Relaxed structures: SrZn2In

Films of SrZn2In with (11-20) faces were cut to different thicknesses. Each has the bulk's composition, and bare surfaces. Indices refer to the conventional cell of the ordered crystal (R3m). The in-plane lattice was held at the bulk's, and all atoms relaxed.

SrZn2In (R3m), relaxed in PBEsol:
{"group": "R3m", "cell": {"a": 4.379, "c": 17.597}, "sites": [["In", "3a", 0, 0, 0.2039], ["Sr", "3a", 0, 0, 0.9997], ["Zn", "3a", 0, 0, 0.461], ["Zn", "3a", 0, 0, 0.7952]]}

SrZn2In (R3m), relaxed in r2SCAN+SOC:
{"group": "R3m", "cell": {"a": 4.407, "c": 17.888}, "sites": [["In", "3a", 0, 0, 0.7973], ["Sr", "3a", 0, 0, 0.0005], ["Zn", "3a", 0, 0, 0.204], ["Zn", "3a", 0, 0, 0.5384]]}

The (11-20) surface of SrZn2In (R3m), 4.4 Å film, relaxed in r2SCAN:
8
Lattice="6.4812 0.0205 0 -3.0218 7.0137 0 0 0 15.1893" pbc="T T F"
In 1.831 2.184 6.288
Zn 3.713 0.188 6.501
Zn 1.742 4.941 6.499
Sr -1.436 3.524 6.628
Sr 0.075 0.017 8.561
Zn 3.253 1.434 8.69
Zn 2.202 3.694 8.688
In 0.32 5.69 8.901

The (11-20) surface of SrZn2In (R3m), 4.4 Å film, relaxed in PBEsol:
8
Lattice="6.3874 -0.0008 0 -3.0009 6.9652 0 0 0 15.1893" pbc="T T F"
In 1.765 2.138 6.296
Zn 3.696 0.194 6.499
Zn 1.714 4.891 6.5
Sr -1.446 3.503 6.663
Sr 0.054 0.021 8.526
Zn 3.214 1.408 8.689
Zn 2.196 3.677 8.69
In 0.265 5.62 8.893

The (11-20) surface of SrZn2In (R3m), 4.4 Å film, relaxed in r2SCAN+SOC:
8
Lattice="6.4819 0.0219 0 -3.0206 7.011 0 0 0 15.1893" pbc="T T F"
In 1.834 2.186 6.288
Zn 3.708 0.187 6.501
Zn 1.744 4.94 6.498
Sr -1.434 3.521 6.63
Sr 0.077 0.016 8.56
Zn 3.254 1.435 8.691
Zn 2.198 3.692 8.689
In 0.324 5.691 8.901

The (11-20) surface of SrZn2In (R3m), 6.6 Å film, relaxed in r2SCAN:
12
Lattice="6.4812 0.0205 0 -3.0218 7.0137 0 0 0 17.3785" pbc="T T F"
In 1.828 2.19 6.391
Sr -1.462 3.492 6.387
Zn 3.754 0.208 6.513
Zn 1.728 4.936 6.541
Sr -0.016 0.044 8.689
Zn 3.357 1.437 8.689
Zn 2.543 3.859 8.689
In -0.032 5.513 8.689
Zn 1.728 4.936 10.838
Zn 3.754 0.208 10.865
In 1.828 2.19 10.988
Sr -1.462 3.492 10.991

The (11-20) surface of SrZn2In (R3m), 6.6 Å film, relaxed in PBEsol:
12
Lattice="6.3874 -0.0008 0 -3.0009 6.9652 0 0 0 17.3785" pbc="T T F"
In 1.769 2.15 6.411
Sr -1.459 3.469 6.416
Zn 3.711 0.2 6.511
Zn 1.694 4.887 6.537
Sr -0.022 0.053 8.689
Zn 3.327 1.423 8.689
Zn 2.507 3.83 8.689
In -0.053 5.463 8.689
Zn 1.694 4.887 10.842
Zn 3.711 0.2 10.867
In 1.769 2.15 10.967
Sr -1.459 3.469 10.963

The (11-20) surface of SrZn2In (R3m), 6.6 Å film, relaxed in r2SCAN+SOC:
12
Lattice="6.4819 0.0219 0 -3.0206 7.011 0 0 0 17.3785" pbc="T T F"
In 1.833 2.192 6.383
Sr -1.461 3.49 6.386
Zn 3.75 0.208 6.514
Zn 1.73 4.935 6.538
Sr -0.014 0.044 8.689
Zn 3.36 1.442 8.689
Zn 2.531 3.853 8.689
In -0.026 5.512 8.689
Zn 1.73 4.935 10.841
Zn 3.75 0.208 10.865
In 1.833 2.192 10.995
Sr -1.461 3.49 10.992

The (11-20) surface of SrZn2In (R3m), 8.8 Å film, relaxed in r2SCAN:
16
Lattice="6.4812 0.0205 0 -3.0218 7.0137 0 0 0 19.5678" pbc="T T F"
In 1.841 2.205 6.376
Sr -1.447 3.564 6.444
Zn 3.566 0.107 6.549
Zn 1.703 4.912 6.519
Sr 0.002 0.008 8.465
Zn 3.465 1.487 8.683
Zn 2.513 3.859 8.724
In 0.056 5.528 8.841
In 1.567 2.021 10.727
Zn 4.024 0.352 10.844
Zn 1.954 4.994 10.884
Sr -1.509 3.515 11.103
Zn 3.214 1.405 13.049
Zn 2.056 3.614 13.019
Sr 0.064 0.057 13.124
In 0.33 5.712 13.192

The (11-20) surface of SrZn2In (R3m), 8.8 Å film, relaxed in PBEsol:
16
Lattice="6.3874 -0.0008 0 -3.0009 6.9652 0 0 0 19.5678" pbc="T T F"
In 1.783 2.167 6.413
Sr -1.435 3.548 6.484
Zn 1.665 4.867 6.536
Zn 3.511 0.087 6.565
Sr 6.377 0.001 8.458
Zn 3.428 1.469 8.684
Zn 2.499 3.836 8.725
In 0.018 5.478 8.879
In 1.518 1.995 10.689
Zn 4 0.353 10.843
Zn 1.927 4.951 10.884
Sr 4.876 3.484 11.11
Zn 3.166 1.384 13.031
Zn 2.011 3.57 13.003
Sr 0.065 0.065 13.084
In 0.282 5.65 13.155

The (11-20) surface of SrZn2In (R3m), 8.8 Å film, relaxed in r2SCAN+SOC:
16
Lattice="6.4819 0.0219 0 -3.0206 7.011 0 0 0 19.5678" pbc="T T F"
In 1.841 2.206 6.371
Sr -1.448 3.559 6.444
Zn 3.572 0.113 6.545
Zn 1.704 4.911 6.517
Sr 0.004 0.01 8.469
Zn 3.463 1.487 8.684
Zn 2.508 3.855 8.723
In 0.062 5.528 8.835
In 1.572 2.022 10.733
Zn 4.018 0.35 10.845
Zn 1.953 4.993 10.884
Sr -1.507 3.515 11.099
Zn 2.062 3.618 13.022
Sr 0.062 0.053 13.124
Zn 3.214 1.406 13.051
In 0.331 5.711 13.197
